Relaxed structures: Pb4CdTe5

Films of Pb4CdTe5 with (100) faces were cut to different thicknesses. Each has the bulk's composition, and bare surfaces. Indices refer to the conventional cell of the ordered crystal (C2/m). On the cubic axes of the simpler crystal in which Cd and Pb aren't told apart, (100) is of the type {322}. The in-plane lattice was held at the bulk's, and all atoms relaxed.

Pb4CdTe5 (C2/m), relaxed in HSE06:
{"group": "C2/m", "cell": {"a": 7.878, "b": 4.548, "c": 18.711, "beta": 98.07}, "sites": [["Cd", "2a", 0, 0, 0], ["Pb", "4i", 0.1027, 0.5, 0.808], ["Pb", "4i", 0.201, 0, 0.6029], ["Te", "2d", 0, 0.5, 0.5], ["Te", "4i", 0.0981, 0, 0.2944], ["Te", "4i", 0.1958, 0.5, 0.0876]]}

The (100) surface of Pb4CdTe5 (C2/m), 3.9 Å film, relaxed in HSE06:
10
Lattice="18.6599 0 0 0 4.5565 0 0 0 16.1103" pbc="T T F"
Te 6.027 2.278 6.978
Pb 11.723 2.278 7.06
Te 2.303 0 7.407
Pb 14.884 0 7.418
Te 9.889 0 8.055
Cd 0.559 2.278 8.055
Pb 4.894 0 8.693
Te 17.476 0 8.703
Pb 8.056 2.278 9.05
Te 13.752 2.278 9.132

The (100) surface of Pb4CdTe5 (C2/m), 3.9 Å film, relaxed in PBEsol:
10
Lattice="18.481 0 0 0 4.4939 0 0 0 16.1103" pbc="T T F"
Te 5.971 2.247 6.652
Pb 11.714 2.247 7.231
Te 2.26 0 7.41
Pb 14.591 0 7.664
Te 9.794 0 8.055
Cd 0.554 2.247 8.055
Pb 4.998 0 8.446
Te 17.329 0 8.7
Pb 7.875 2.247 8.879
Te 13.618 2.247 9.458

The (100) surface of Pb4CdTe5 (C2/m), 3.9 Å film, relaxed in r2SCAN:
10
Lattice="18.7753 0 0 0 4.5564 0 0 0 16.1103" pbc="T T F"
Te 6.062 2.278 6.964
Pb 11.8 2.278 7.066
Te 2.316 0 7.41
Pb 14.971 0 7.418
Te 9.95 0 8.055
Cd 0.563 2.278 8.055
Pb 4.93 0 8.692
Te 17.584 0 8.7
Pb 8.101 2.278 9.045
Te 13.839 2.278 9.147

The (100) surface of Pb4CdTe5 (C2/m), 7.7 Å film, relaxed in HSE06:
20
Lattice="18.6599 0 0 0 4.5565 0 0 0 19.9689" pbc="T T F"
Te 1.81 0 6.436
Pb 11.543 2.278 6.815
Te 5.737 2.278 6.986
Pb 15.483 0 7.698
Cd 0.965 2.278 7.874
Te 10.075 0 8.09
Pb 4.141 0 8.371
Pb 7.837 2.278 8.951
Te 13.792 2.278 8.954
Te 17.742 0 9.437
Te 2.596 2.278 10.532
Te 6.546 0 11.015
Pb 12.5 0 11.018
Pb 16.197 2.278 11.598
Te 10.262 2.278 11.879
Cd 0.713 0 12.095
Pb 4.855 2.278 12.271
Te 14.601 0 12.983
Pb 8.795 0 13.154
Te 18.528 2.278 13.533

The (100) surface of Pb4CdTe5 (C2/m), 7.7 Å film, relaxed in PBEsol:
20
Lattice="18.481 0 0 0 4.4939 0 0 0 19.9689" pbc="T T F"
Te 1.72 0 6.479
Pb 11.479 2.247 6.928
Te 5.616 2.247 6.979
Pb 15.301 0 7.739
Cd 0.856 2.247 7.933
Te 10.016 0 8.254
Pb 4.043 0 8.4
Pb 7.763 2.247 8.896
Te 13.689 2.247 9.081
Te 17.579 0 9.476
Te 2.564 2.247 10.493
Te 6.454 0 10.888
Pb 12.38 0 11.073
Pb 16.099 2.247 11.569
Te 10.127 2.247 11.715
Cd 0.806 0 12.036
Pb 4.842 2.247 12.23
Pb 8.664 0 13.041
Te 14.527 0 12.99
Te 18.423 2.247 13.49

The (100) surface of Pb4CdTe5 (C2/m), 7.7 Å film, relaxed in r2SCAN:
20
Lattice="18.7753 0 0 0 4.5564 0 0 0 19.9689" pbc="T T F"
Te 1.795 0 6.448
Pb 11.63 2.278 6.818
Te 5.778 2.278 6.96
Pb 15.576 0 7.688
Cd 0.94 2.278 7.901
Te 10.135 0 8.081
Pb 4.163 0 8.349
Pb 7.886 2.278 8.933
Te 13.885 2.278 8.966
Te 17.833 0 9.451
Te 2.631 2.278 10.518
Te 6.579 0 11.003
Pb 12.577 0 11.036
Pb 16.3 2.278 11.619
Te 10.329 2.278 11.888
Cd 0.749 0 12.068
Pb 4.887 2.278 12.281
Te 14.685 0 13.008
Pb 8.833 0 13.151
Te 18.668 2.278 13.521

The (100) surface of Pb4CdTe5 (C2/m), 11.6 Å film, relaxed in HSE06:
30
Lattice="18.6599 0 0 0 4.5565 0 0 0 23.8275" pbc="T T F"
Te 1.78 0 6.389
Pb 11.489 2.278 6.592
Te 5.814 2.278 6.976
Pb 15.515 0 7.487
Te 10.077 0 7.92
Cd 1.3 2.278 7.864
Pb 4.275 0 8.303
Te 13.8 2.278 8.651
Pb 7.792 2.278 9.188
Te 17.533 0 9.556
Te 2.472 2.278 10.513
Pb 12.098 0 10.607
Te 6.58 0 10.982
Pb 16.134 2.278 11.291
Cd 1.119 0 11.914
Te 10.449 2.278 11.914
Pb 4.763 2.278 12.536
Te 14.317 0 12.845
Pb 8.799 0 13.22
Te 18.425 2.278 13.314
Te 3.364 0 14.271
Pb 13.105 2.278 14.639
Te 7.097 2.278 15.177
Pb 16.622 0 15.525
Te 10.82 0 15.907
Cd 0.937 2.278 15.963
Pb 5.383 0 16.34
Te 15.083 2.278 16.852
Pb 9.409 2.278 17.235
Te 0.457 0 17.439

The (100) surface of Pb4CdTe5 (C2/m), 11.6 Å film, relaxed in PBEsol:
30
Lattice="18.481 0 0 0 4.4939 0 0 0 23.8275" pbc="T T F"
Te 1.714 0 6.518
Pb 11.341 2.247 6.722
Te 5.698 2.247 7.093
Pb 15.333 0 7.522
Cd 1.029 2.247 7.981
Te 9.897 0 8.055
Pb 4.138 0 8.439
Te 13.662 2.247 8.764
Pb 7.687 2.247 9.268
Te 17.458 0 9.502
Te 2.464 2.247 10.525
Pb 11.992 0 10.608
Te 6.441 0 11.053
Pb 16.004 2.247 11.249
Cd 1.108 0 11.914
Te 10.348 2.247 11.914
Pb 4.693 2.247 12.579
Te 14.256 0 12.775
Pb 8.705 0 13.22
Te 18.232 2.247 13.303
Te 3.238 0 14.325
Pb 13.01 2.247 14.56
Te 7.034 2.247 15.064
Pb 16.559 0 15.388
Te 10.8 0 15.772
Cd 1.187 2.247 15.846
Pb 5.364 0 16.306
Te 14.999 2.247 16.734
Pb 9.355 2.247 17.106
Te 0.502 0 17.309

The (100) surface of Pb4CdTe5 (C2/m), 11.6 Å film, relaxed in r2SCAN:
30
Lattice="18.7753 0 0 0 4.5564 0 0 0 23.8275" pbc="T T F"
Te 1.77 0 6.401
Pb 11.579 2.278 6.589
Te 5.84 2.278 6.964
Pb 15.618 0 7.475
Te 10.141 0 7.91
Cd 1.256 2.278 7.886
Pb 4.283 0 8.295
Te 13.899 2.278 8.655
Pb 7.83 2.278 9.178
Te 17.658 0 9.544
Te 2.496 2.278 10.51
Pb 12.172 0 10.607
Te 6.616 0 10.986
Pb 16.241 2.278 11.288
Cd 1.126 0 11.914
Te 10.513 2.278 11.914
Pb 4.785 2.278 12.539
Te 14.41 0 12.841
Pb 8.854 0 13.221
Te 18.531 2.278 13.317
Te 3.368 0 14.283
Pb 13.196 2.278 14.649
Te 7.128 2.278 15.172
Pb 16.744 0 15.533
Te 10.886 0 15.918
Cd 0.995 2.278 15.942
Pb 5.408 0 16.352
Te 15.186 2.278 16.863
Pb 9.447 2.278 17.239
Te 0.481 0 17.426

The (100) surface of Pb4CdTe5 (C2/m), 15.4 Å film, relaxed in HSE06:
40
Lattice="18.6599 0 0 0 4.5565 0 0 0 27.6861" pbc="T T F"
Te 1.773 0 6.411
Pb 11.452 2.278 6.492
Te 5.793 2.278 7.018
Pb 15.602 0 7.323
Te 10.032 0 7.839
Cd 1.28 2.278 7.905
Pb 4.255 0 8.333
Te 13.856 2.278 8.418
Pb 7.761 2.278 9.25
Te 17.546 0 9.507
Pb 12.008 0 10.435
Te 2.412 2.278 10.571
Te 6.542 0 11.031
Pb 16.102 2.278 11.129
Te 10.489 2.278 11.793
Cd 1.22 0 11.936
Pb 4.852 2.278 12.62
Te 14.305 0 12.74
Te 18.24 2.278 13.373
Pb 8.722 0 13.452
Pb 12.734 2.278 14.234
Te 3.216 0 14.313
Te 7.151 2.278 14.946
Pb 16.605 0 15.066
Cd 1.576 2.278 15.75
Te 10.968 0 15.894
Pb 5.354 0 16.557
Te 14.915 2.278 16.655
Te 0.384 0 17.115
Pb 9.449 2.278 17.251
Te 3.911 2.278 18.179
Pb 13.696 0 18.436
Te 7.6 0 19.268
Pb 17.202 2.278 19.353
Cd 1.517 0 19.781
Te 11.424 2.278 19.847
Pb 5.855 2.278 20.363
Te 15.663 0 20.668
Pb 10.004 0 21.194
Te 1.023 2.278 21.275

The (100) surface of Pb4CdTe5 (C2/m), 15.4 Å film, relaxed in PBEsol:
40
Lattice="18.481 0 0 0 4.4939 0 0 0 27.6861" pbc="T T F"
Te 1.742 0 6.525
Pb 11.332 2.247 6.655
Te 5.682 2.247 7.147
Pb 15.378 0 7.463
Te 9.846 0 7.964
Cd 1.117 2.247 8.014
Pb 4.14 0 8.491
Te 13.673 2.247 8.655
Pb 7.678 2.247 9.335
Te 17.475 0 9.51
Pb 11.859 0 10.489
Te 2.423 2.247 10.604
Te 6.457 0 11.109
Pb 15.978 2.247 11.143
Te 10.307 2.247 11.85
Cd 1.174 0 11.957
Te 14.205 0 12.671
Pb 4.787 2.247 12.666
Te 18.108 2.247 13.369
Pb 8.631 0 13.493
Pb 12.62 2.247 14.193
Te 3.143 0 14.317
Pb 16.464 0 15.02
Te 7.046 2.247 15.015
Cd 1.595 2.247 15.729
Te 10.944 0 15.836
Pb 5.273 0 16.543
Te 14.794 2.247 16.577
Te 0.346 0 17.082
Pb 9.392 2.247 17.197
Te 3.775 2.247 18.176
Pb 13.573 0 18.351
Te 7.578 0 19.031
Pb 17.111 2.247 19.195
Cd 1.652 0 19.672
Te 11.405 2.247 19.722
Pb 5.873 2.247 20.223
Te 15.568 0 20.539
Pb 9.918 0 21.031
Te 1.027 2.247 21.161

The (100) surface of Pb4CdTe5 (C2/m), 15.4 Å film, relaxed in r2SCAN:
40
Lattice="18.7753 0 0 0 4.5564 0 0 0 27.6861" pbc="T T F"
Te 1.778 0 6.408
Pb 11.551 2.278 6.487
Te 5.831 2.278 6.999
Pb 15.708 0 7.319
Te 10.1 0 7.822
Cd 1.27 2.278 7.914
Pb 4.275 0 8.318
Te 13.956 2.278 8.429
Pb 7.806 2.278 9.238
Te 17.677 0 9.5
Pb 12.077 0 10.432
Te 2.442 2.278 10.566
Te 6.582 0 11.028
Pb 16.217 2.278 11.13
Te 10.551 2.278 11.797
Cd 1.217 0 11.929
Pb 4.879 2.278 12.621
Te 14.398 0 12.726
Te 18.362 2.278 13.377
Pb 8.771 0 13.455
Pb 12.819 2.278 14.231
Te 3.227 0 14.31
Te 7.191 2.278 14.961
Pb 16.71 0 15.065
Cd 1.597 2.278 15.757
Te 11.039 0 15.889
Pb 5.372 0 16.557
Te 15.007 2.278 16.658
Te 0.372 0 17.12
Pb 9.512 2.278 17.255
Te 3.912 2.278 18.186
Pb 13.784 0 18.448
Te 7.633 0 19.257
Pb 17.315 2.278 19.368
Cd 1.544 0 19.772
Te 11.489 2.278 19.864
Pb 5.881 2.278 20.367
Te 15.758 0 20.687
Pb 10.039 0 21.2
Te 1.036 2.278 21.278
